Relaxed structures: RuCo3Si4

A uniaxial stress strained RuCo3Si4 along [1-100]. Positive strain is tensile. Indices refer to the conventional cell of the ordered crystal (R3). On the cubic axes of the simpler crystal in which Co and Ru aren't told apart, [1-100] is of the type <211>. The atoms and the rest of the lattice relaxed, so that the only stress is the imposed one.

RuCo3Si4 (R3), -1.5% uniaxial strain along [1-100], spin-polarized, relaxed in PBEsol (VASP):
8
Lattice="1.7989 2.6108 -3.1719 -3.5912 2.6073 0.0009 1.7995 2.6138 3.1748" pbc="T T T"
Co -0.55 4.292 -2.287
Si 1.593 3.48 -1.62
Si -2.17 3.48 -0.597
Ru 0.006 2.821 0.004
Si 0.005 5.193 0.004
Co 2.224 4.292 0.654
Co -1.656 4.288 1.642
Si 0.578 3.481 2.214

RuCo3Si4 (R3), -3% uniaxial strain along [1-100], spin-polarized, relaxed in PBEsol (VASP):
8
Lattice="1.7727 2.6226 -3.1842 -3.5342 2.6164 0.0012 1.7757 2.6296 3.1915" pbc="T T T"
Co -0.539 4.314 -2.296
Si 1.57 3.495 -1.632
Si -2.139 3.497 -0.6
Ru 0.014 2.834 0.01
Si 0.008 5.214 0.008
Co 2.193 4.315 0.659
Co -1.62 4.309 1.659
Si 0.571 3.497 2.227

RuCo3Si4 (R3), -4.5% uniaxial strain along [1-100], spin-polarized, relaxed in PBEsol (VASP):
8
Lattice="1.7455 2.6352 -3.1963 -3.4771 2.6265 0.0005 1.7528 2.6461 3.2092" pbc="T T T"
Co -0.53 4.337 -2.306
Si 1.547 3.511 -1.643
Si -2.106 3.514 -0.606
Ru 0.022 2.847 0.016
Si 0.007 5.236 0.011
Co 2.162 4.341 0.664
Co -1.583 4.331 1.676
Si 0.566 3.514 2.241

RuCo3Si4 (R3), -4.5% uniaxial strain along [1-100], other dimensions held, spin-polarized, relaxed in PBEsol (VASP):
8
Lattice="1.7421 2.599 -3.1596 -3.4842 2.599 0 1.7421 2.599 3.1596" pbc="T T T"
Co -0.541 4.285 -2.269
Si 1.543 3.465 -1.62
Si -2.114 3.469 -0.604
Ru 0.01 2.799 0.009
Si -0.006 5.163 -0.001
Co 2.146 4.276 0.637
Co -1.591 4.272 1.638
Si 0.553 3.459 2.21
